Relaxed structures: CaCH2O3Cl

In CaCH2O3Cl, every O atom was replaced by S or Se. Each began in the structure of CaCH2O3Cl, and the atoms and the lattice relaxed within its symmetry.

CaCH2O3Cl (C2/m), relaxed in PBEsol (VASP):
{"group": "C2/m", "cell": {"a": 9.774, "b": 7.256, "c": 6.921, "beta": 131.14}, "sites": [["C", "4h", 0, 0.3935, 0.5], ["Ca", "4i", 0.1344, 0, 0.3822], ["Cl", "4i", 0.2388, 0, 0.8804], ["H", "8j", 0.0936, 0.2785, 0.0328], ["O", "4g", 0, 0.1929, 0], ["O", "8j", 0.1124, 0.3155, 0.4932]]}
